Pb4HgTe5 (C2/m)

Pb4HgTe5 was derived from Pb4ZnTe5 (C2/m; itself made from PbTe by substitution) by replacing Zn by Hg.

HSE06: hybrid DFT (VASP), gave the structure
r2SCAN: meta-GGA DFT (VASP), relaxed for itself
MACE-MPA-0: machine-learned potential, relaxed for itself
LC-ωPBE: hybrid DFT (VASP), at the HSE06 geometry

Computing times, on virtual CPUs of a shared Intel Xeon server
Method | k-points | One run
HSE06 (VASP) | 3×3×3 | 12 min on 16 CPUs
r2SCAN (VASP) | 6×6×6 | 4.6 min on 12 CPUs
TASK (VASP) | 6×6×6 | 8.3 min on 6 CPUs
LC-ωPBE (VASP) | 3×3×3 | 8.7 min on 16 CPUs
MACE-MPA-0 | n/a | under 1 s on 1 CPU
One run is the wall time to compute the 10-atom cell from scratch, at fixed geometry with those k-points, plus any analysis of its bands, orbitals and charges, which differs between methods. Semilocal runs correct the energies, forces and stresses of HSE06 (VASP) for a coarse k-mesh, and a single run's time leaves them out.

A machine-learned potential finds that this structure, once disturbed, distorts and gains at least 10 meV per atom. The LC-ωPBE k-mesh misses a band edge, which was reached by a step of 0.56 eV along the r2SCAN bands. Spin-orbit coupling is left out of the properties listed below, though the crystal holds Hg, Pb and Te. LC-ωPBE is a long-range-corrected hybrid that was made for molecules, and leaves out a solid's screening. LC-ωPBE typically makes a semiconductor's gap 4.5 eV too wide. The HSE06 k-mesh is coarse, which can put its gap about 0.1 eV off.

The crystal is monoclinic (C2/m). Its primitive cell in fractional coordinates:
a, b, c = 4.526, 7.872, 10.308 Å; α, β, γ = 73.75°, 102.68°, 106.7°
Hg 0 0 0
Te 0.2072 0.1133 0.3011
Te 0.7928 0.8867 0.6989
Te 0.4085 0.7297 0.0874
Te 0 0.5 0.5
Te 0.5915 0.2703 0.9126
Pb 0.3964 0.1946 0.5982
Pb 0.6036 0.8054 0.4018
Pb 0.1976 0.5919 0.8032
Pb 0.8024 0.4081 0.1968

Hg has 6 Te at 3.04 to 3.33 Å.

Property | Method and value
Band gap (eV) | HSE06 gives 0.31, r2SCAN gives 0.11, LC-ωPBE gives 4.61
Formation energy (eV/atom) | HSE06 gives −0.368, r2SCAN gives −0.396, MACE-MPA-0 gives −0.336
Volume per atom (Å³) | HSE06 gives 33.38, r2SCAN gives 33.70, MACE-MPA-0 gives 34.24

In HSE06 the conduction edge is mainly Hg s and Pb p. The tight-binding model GFN1-xTB disagrees on the volume per atom, giving 29.59 Å³.

At 0 K, MACE-MPA-0 finds a vibration that is very soft or unstable.